SnTiS2Se2 (P-1)

This crystal was built from SnGeS2Se2 (C2/m; itself made from SnSe2 by substitution) by replacing Ge by Si, then replacing Si by Ti.

How was it computed?
The geometry is from r2SCAN+D3(BJ) (VASP, 450 eV cutoff) under symmetry constraints. Values from rev-vdW-DF2 (VASP) follow a separate relaxation.

Computing times, on virtual CPUs of a shared Intel Xeon server
Method | k-points | One run
r2SCAN+D3(BJ) (VASP) | 12×7×7 | not given
r2SCAN+D3(BJ) (GPAW) | 12×7×7 | 7.3 min on 8 CPUs
rev-vdW-DF2 (VASP) | 12×7×7 | not given
MS-PBEl (VASP) | 12×7×7 | not given
HSE06+D3(BJ) (VASP) | 7×4×4 | not given
One run is the wall time to compute the 6-atom cell from scratch, at fixed geometry with those k-points, plus any analysis of its bands, orbitals and charges, which differs between methods.

To within 0.02 Å, the relaxed crystal has the higher symmetry C2/m. In a test of crystals so near a higher symmetry, about one in twenty had stopped over 1 meV per atom short of its minimum. The formation energy's elemental references include the S8 molecule. The density of states is a broadened average over interpolated bands, and can be 20% or more from the value at the Fermi level itself.

Where are the atoms?
The crystal is triclinic (P-1). Its primitive cell in POSCAR format:
SnTiS2Se2
1.0
0.0003 3.6035 0.0001
-2.9055 -0.0001 5.7051
6.798 -1.8014 -0.0858
S Ti Se Sn
2 1 2 1
Direct
0.8874 0.2368 0.7747
0.1126 0.7632 0.2253
0.5 0.5 0
0.3685 0.6947 0.7369
0.6315 0.3053 0.2631
0 0 0

What does the calculation predict?
Method | Formation energy (eV/atom) | Volume per atom (Å³) | Density of states at E_F (states/eV per atom)
r2SCAN+D3(BJ) | −0.899 | 23.14 | 0.20
rev-vdW-DF2 | −0.795 | 22.86 | 0.33

It has no band gap in r2SCAN+D3(BJ), and the states at the Fermi level are mainly Se p and S p.